Relaxed structures: VMoC

Biaxial strain was applied to VMoC in the (11-20) plane. Positive strain is tensile. The atoms and the rest of the lattice relaxed, so that the only stress is the imposed one.

VMoC (P3m1), relaxed in rev-vdW-DF2 (CP2K):
{"group": "P3m1", "cell": {"a": 2.979, "c": 4.569}, "sites": [["C", "1a", 0, 0, 0.5123], ["Mo", "1b", "1/3", "2/3", 0.2407], ["V", "1c", "2/3", "1/3", 0.747]]}

VMoC (P3m1), -1% biaxial strain in the (11-20) plane, relaxed in PBE (Quantum ESPRESSO):
{"group": "Cm", "cell": {"a": 5.114, "b": 2.999, "c": 4.53, "beta": 90.0}, "sites": [["C", "2a", 0.4999, 0.5, 0.5113], ["Mo", "2a", 0.3338, 0, 0.2425], ["V", "2a", 0.1663, 0.5, 0.7462]]}

VMoC (P3m1), -1% biaxial strain in the (11-20) plane, relaxed in r2SCAN (VASP):
{"group": "Cm", "cell": {"a": 5.098, "b": 2.989, "c": 4.519, "beta": 90.0}, "sites": [["C", "2a", 0.4999, 0.5, 0.5119], ["Mo", "2a", 0.3338, 0, 0.2405], ["V", "2a", 0.1663, 0.5, 0.7476]]}

VMoC (P3m1), -1% biaxial strain in the (11-20) plane, relaxed in rev-vdW-DF2 (CP2K):
{"group": "Cm", "cell": {"a": 5.107, "b": 2.995, "c": 4.524, "beta": 90.0}, "sites": [["C", "2a", 0.4999, 0.5, 0.5125], ["Mo", "2a", 0.3339, 0, 0.2395], ["V", "2a", 0.1662, 0.5, 0.748]]}

VMoC (P3m1), -0.5% biaxial strain in the (11-20) plane, relaxed in PBE (Quantum ESPRESSO):
{"group": "Cm", "cell": {"a": 5.14, "b": 2.99, "c": 4.553, "beta": 90.0}, "sites": [["C", "2a", 0.4999, 0.5, 0.5112], ["Mo", "2a", 0.3335, 0, 0.2431], ["V", "2a", 0.1665, 0.5, 0.7457]]}

VMoC (P3m1), -0.5% biaxial strain in the (11-20) plane, relaxed in r2SCAN (VASP):
{"group": "Cm", "cell": {"a": 5.124, "b": 2.981, "c": 4.541, "beta": 90.0}, "sites": [["C", "2a", 0.4999, 0.5, 0.5118], ["Mo", "2a", 0.3335, 0, 0.2411], ["V", "2a", 0.1665, 0.5, 0.7471]]}

VMoC (P3m1), -0.5% biaxial strain in the (11-20) plane, relaxed in rev-vdW-DF2 (CP2K):
{"group": "Cm", "cell": {"a": 5.133, "b": 2.987, "c": 4.547, "beta": 90.0}, "sites": [["C", "2a", 0.5, 0.5, 0.5124], ["Mo", "2a", 0.3336, 0, 0.2401], ["V", "2a", 0.1665, 0.5, 0.7475]]}

VMoC (P3m1), +0.5% biaxial strain in the (11-20) plane, relaxed in PBE (Quantum ESPRESSO):
{"group": "Cm", "cell": {"a": 5.192, "b": 2.975, "c": 4.599, "beta": 90.0}, "sites": [["C", "2a", 0.4999, 0.5, 0.489], ["Mo", "2a", 0.1669, 0.5, 0.7556], ["V", "2a", 0.3332, 0, 0.2554]]}

VMoC (P3m1), +0.5% biaxial strain in the (11-20) plane, relaxed in r2SCAN (VASP):
{"group": "Cm", "cell": {"a": 5.175, "b": 2.965, "c": 4.587, "beta": 90.0}, "sites": [["C", "2a", 0.4999, 0.5, 0.4883], ["Mo", "2a", 0.1669, 0.5, 0.7577], ["V", "2a", 0.3332, 0, 0.254]]}

VMoC (P3m1), +0.5% biaxial strain in the (11-20) plane, relaxed in rev-vdW-DF2 (CP2K):
{"group": "Cm", "cell": {"a": 5.185, "b": 2.971, "c": 4.592, "beta": 90.0}, "sites": [["C", "2a", 0.4999, 0.5, 0.4878], ["Mo", "2a", 0.1669, 0.5, 0.7587], ["V", "2a", 0.3331, 0, 0.2536]]}

VMoC (P3m1), +1% biaxial strain in the (11-20) plane, relaxed in PBE (Quantum ESPRESSO):
{"group": "Cm", "cell": {"a": 5.217, "b": 2.968, "c": 4.622, "beta": 90.0}, "sites": [["C", "2a", 0.4999, 0.5, 0.4891], ["Mo", "2a", 0.1671, 0.5, 0.7549], ["V", "2a", 0.3331, 0, 0.256]]}

VMoC (P3m1), +1% biaxial strain in the (11-20) plane, relaxed in r2SCAN (VASP):
{"group": "Cm", "cell": {"a": 5.201, "b": 2.958, "c": 4.61, "beta": 90.0}, "sites": [["C", "2a", 0.4999, 0.5, 0.4884], ["Mo", "2a", 0.1671, 0.5, 0.7571], ["V", "2a", 0.3331, 0, 0.2545]]}

VMoC (P3m1), +1% biaxial strain in the (11-20) plane, relaxed in rev-vdW-DF2 (CP2K):
{"group": "Cm", "cell": {"a": 5.211, "b": 2.963, "c": 4.615, "beta": 90.0}, "sites": [["C", "2a", 0.4999, 0.5, 0.4878], ["Mo", "2a", 0.1671, 0.5, 0.7581], ["V", "2a", 0.333, 0, 0.2541]]}

VMoC (P3m1), +1% biaxial strain in the (11-20) plane, other dimensions held, relaxed in PBE (Quantum ESPRESSO):
{"group": "Cm", "cell": {"a": 5.217, "b": 2.982, "c": 4.622, "beta": 90.0}, "sites": [["C", "2a", 0.4999, 0.5, 0.4892], ["Mo", "2a", 0.1669, 0.5, 0.7544], ["V", "2a", 0.3332, 0, 0.2564]]}

VMoC (P3m1), +1% biaxial strain in the (11-20) plane, other dimensions held, relaxed in r2SCAN (VASP):
{"group": "Cm", "cell": {"a": 5.201, "b": 2.973, "c": 4.61, "beta": 90.0}, "sites": [["C", "2a", 0.4999, 0.5, 0.4885], ["Mo", "2a", 0.1669, 0.5, 0.7566], ["V", "2a", 0.3332, 0, 0.2549]]}

VMoC (P3m1), +1% biaxial strain in the (11-20) plane, other dimensions held, relaxed in rev-vdW-DF2 (CP2K):
{"group": "Cm", "cell": {"a": 5.211, "b": 2.979, "c": 4.615, "beta": 90.0}, "sites": [["C", "2a", 0.4999, 0.5, 0.488], ["Mo", "2a", 0.167, 0.5, 0.7576], ["V", "2a", 0.3331, 0, 0.2545]]}
